Relaxed structures: TaCrGe

Films of TaCrGe with (10-10) faces were cut to different thicknesses. Each has the bulk's composition, and bare surfaces. Indices refer to the conventional cell of the ordered crystal (P-62m). The in-plane lattice was held at the bulk's, and all atoms relaxed.

The (10-10) surface of TaCrGe (P-62m), 5.8 Å film, spin-polarized, relaxed in PBEsol:
9
Lattice="6.6937 0 0 0 3.3015 0 0 0 17.6581" pbc="T T F"
Ta 4.71 0 6.75
Ge 0.096 1.651 6.72
Cr 2.579 1.651 7.175
Ta 0.513 0 8.829
Ge 3.133 0 8.829
Cr 5.011 1.651 8.829
Cr 2.579 1.651 10.483
Ta 4.71 0 10.908
Ge 0.096 1.651 10.938

The (10-10) surface of TaCrGe (P-62m), 5.8 Å film, spin-polarized, relaxed in r2SCAN:
9
Lattice="6.7237 0 0 0 3.3166 0 0 0 17.6581" pbc="T T F"
Ta 4.773 0 6.729
Ge 0.088 1.658 6.706
Cr 2.577 1.658 7.1
Ta 0.475 0 8.829
Ge 3.15 0 8.829
Cr 5.032 1.658 8.829
Cr 2.577 1.658 10.558
Ta 4.773 0 10.929
Ge 0.088 1.658 10.952

The (10-10) surface of TaCrGe (P-62m), 11.6 Å film, spin-polarized, relaxed in PBEsol:
18
Lattice="6.6937 0 0 0 3.3015 0 0 0 23.455" pbc="T T F"
Ge 0.134 1.651 6.642
Ta 4.746 0 6.757
Cr 2.541 1.651 7.294
Cr 5.062 1.651 8.732
Ta 0.61 0 8.781
Ge 3.281 0 8.885
Cr 2.454 1.651 10.361
Ge 6.649 1.651 10.707
Ta 4.645 0 11.199
Ta 1.298 0 12.256
Ge 3.302 1.651 12.748
Cr 5.801 1.651 13.094
Ge 6.628 0 14.57
Ta 3.957 0 14.674
Cr 1.715 1.651 14.723
Cr 5.888 1.651 16.161
Ta 1.399 0 16.698
Ge 3.481 1.651 16.813

The (10-10) surface of TaCrGe (P-62m), 17.4 Å film, spin-polarized, relaxed in PBEsol:
27
Lattice="6.6937 0 0 0 3.3015 0 0 0 29.2519" pbc="T T F"
Ge 0.152 1.651 6.652
Ta 4.761 0 6.759
Cr 2.558 1.651 7.295
Cr 5.079 1.651 8.73
Ta 0.624 0 8.794
Ge 3.298 0 8.888
Cr 2.462 1.651 10.344
Ge 6.668 1.651 10.725
Ta 4.67 0 11.2
Ta 1.304 0 12.297
Ge 3.307 1.651 12.707
Cr 5.804 1.651 13.122
Ta 3.985 0 14.626
Ge 6.663 0 14.626
Cr 1.69 1.651 14.626
Cr 5.804 1.651 16.13
Ge 3.307 1.651 16.545
Ta 1.304 0 16.955
Ta 4.67 0 18.052
Ge 6.668 1.651 18.527
Cr 2.462 1.651 18.908
Ge 3.298 0 20.364
Ta 0.624 0 20.458
Cr 5.079 1.651 20.522
Cr 2.558 1.651 21.957
Ta 4.761 0 22.493
Ge 0.152 1.651 22.6

The (10-10) surface of TaCrGe (P-62m), 17.4 Å film, spin-polarized, relaxed in r2SCAN (doubtful):
27
Lattice="6.7237 0 0 0 3.3166 0 0 0 29.2519" pbc="T T F"
Ta 4.863 0 6.602
Ge 0.157 1.658 6.551
Cr 2.617 1.658 6.83
Ge 3.218 0 8.628
Cr 5.044 1.658 8.613
Ta 0.538 0 8.697
Cr 2.515 1.658 10.264
Ge 6.709 1.658 10.627
Ta 4.688 0 11.037
Ta 1.334 0 12.212
Ge 3.352 1.658 12.655
Cr 5.853 1.658 13.035
Ta 3.964 0 14.626
Ge 6.673 0 14.626
Cr 1.718 1.658 14.626
Cr 5.853 1.658 16.217
Ge 3.352 1.658 16.597
Ta 1.334 0 17.04
Ta 4.688 0 18.215
Ge 6.709 1.658 18.625
Cr 2.515 1.658 18.988
Ta 0.538 0 20.555
Ge 3.218 0 20.624
Cr 5.044 1.658 20.639
Cr 2.617 1.658 22.422
Ta 4.863 0 22.65
Ge 0.157 1.658 22.701
